Relaxed structures: FeF2

In FeF2, every Fe atom was replaced by Mn, Co or Cu. Each began in the structure of FeF2, and the atoms and the lattice relaxed within its symmetry.

CuF2 (P42/mnm), spin-polarized, unstable to distortion according to a learned potential, relaxed in PBEsol (GPAW):
{"group": "P4_2/mnm", "cell": {"a": 4.585, "c": 3.194}, "sites": [["Cu", "2a", 0, 0, 0], ["F", "4f", 0.2017, 0.7983, 0.5]]}

MnF2 (P42/mnm), held on the lattice of FeF2, spin-polarized, relaxed in PBEsol (GPAW):
{"group": "P4_2/mnm", "cell": {"a": 4.654, "c": 3.31}, "sites": [["F", "4f", 0.195, 0.805, 0.5], ["Mn", "2a", 0, 0, 0]]}
